Relaxed structures: SiC2N4

In SiC2N4, one Si atom in 4 was replaced by Li or Cu. All runs used one cell of 28 atoms, in which the atoms and the lattice relaxed.

SiC2N4 (Pn-3m), relaxed in PBEsol+D3(BJ) (SIESTA):
{"group": "Pn-3m", "origin": 2, "cell": {"a": 6.719}, "sites": [["C", "4c", 0, 0, 0.5], ["N", "8e", 0.1054, 0.1054, 0.3946], ["Si", "2a", 0.25, 0.25, 0.25]]}

Cu substituting for Si in SiC2N4 (Pn-3m), 1 in 4, spin-polarized, relaxed in PBEsol (VASP):
28
Lattice="6.661 0.0584 -6.623 -0.0525 -6.6395 -6.6171 -6.6629 6.6473 -0.0603" pbc="T T T"
N 5.408 -6.181 -11.877
C 2.056 -1.418 -11.774
C 4.746 -5.341 -11.323
N 2.565 -2.254 -11.03
N 4.043 -4.527 -10.726
Si 3.254 -3.295 -9.921
N 2.057 -3.942 -8.954
N 4.344 -2.457 -8.974
C 5.188 -1.784 -8.383
C -1.761 -1.64 -8.309
C 1.612 1.694 -8.31
C 1.251 -4.481 -8.198
N 6.041 -1.152 -7.82
N -1.016 -0.966 -7.637
N 0.927 0.969 -7.627
N 0.431 -4.955 -7.449
Cu -6.644 0.042 -6.665
Si -0.062 0.013 -6.66
N -5.057 -0.644 -5.896
N 0.892 -0.947 -5.664
N -1.043 0.999 -5.716
C -1.74 1.698 -5.019
C 1.577 -1.642 -4.95
N -2.435 2.401 -4.325
N -4.406 4.312 -4.292
Si -3.412 3.349 -3.338
N -4.361 2.355 -2.37
N -2.452 4.326 -2.364
